Monoclinic In8Pb3 from first principles

This crystal was derived from In8Sn3 (C2/m) by replacing Sn by Pb.

Structure relaxed by r2SCAN in the program VASP. Relaxed separately: PBEsol (Quantum ESPRESSO) and the machine-learned potential PET-OMAD-S.

Computing times, on virtual CPUs of a shared AMD EPYC server
Method | k-points | One run
r2SCAN (VASP) | 7×7×3 | not given
r2SCAN (GPAW) | 7×7×3 | 8.5 min on 8 CPUs
PBEsol (Quantum ESPRESSO) | 7×7×3 | not given
mBEEF (VASP) | 7×7×3 | not given
PET-OMAD-S | n/a | under 1 s on 1 CPU
One run is the wall time to compute the 11-atom cell from scratch, at fixed geometry with those k-points, plus any analysis of its bands, orbitals and charges, which differs between methods.

The density of states is a broadened average over interpolated bands, and can be 20% or more from the value at the Fermi level itself. A review of the runs doubts the density of states and formation energy from r2SCAN (VASP), PBEsol (Quantum ESPRESSO) and mBEEF (VASP), as the k-mesh, or the interpolation on it, may be too coarse.

The crystal is monoclinic (C2/m). Its primitive cell in fractional coordinates:
a, b, c = 5.796, 5.796, 12.191 Å; α, β, γ = 103.59°, 103.59°, 50.63°
In 0.1829 0.1829 0.2709
In 0.8171 0.8171 0.7291
In 0.2755 0.2755 0.9088
In 0.7245 0.7245 0.0912
In 0.3634 0.3634 0.545
In 0.6366 0.6366 0.455
In 0.4541 0.4541 0.1806
In 0.5459 0.5459 0.8194
Pb 0 0 0
Pb 0.0934 0.0934 0.6384
Pb 0.9066 0.9066 0.3616

Formation energy (eV/atom): r2SCAN gives 0.007, PBEsol gives −0.002, PET-OMAD-S gives 0.009
Volume per atom (Å³): r2SCAN gives 27.79, PBEsol gives 26.55, PET-OMAD-S gives 27.03
Bulk modulus (GPa): PET-OMAD-S gives 41
Density of states within 0.4 eV of E_F (states/eV per atom): r2SCAN gives 0.41, PBEsol gives 0.42

It has no band gap in r2SCAN, and the states at the Fermi level are mainly In p, In s and Pb p. With 9×9×4 k-points in place of 7×7×3, r2SCAN gives a density of states within 0.4 eV of E_F of 0.48 states/eV per atom.

At 0 K, PET-OMAD-S finds a vibration that is very soft or unstable.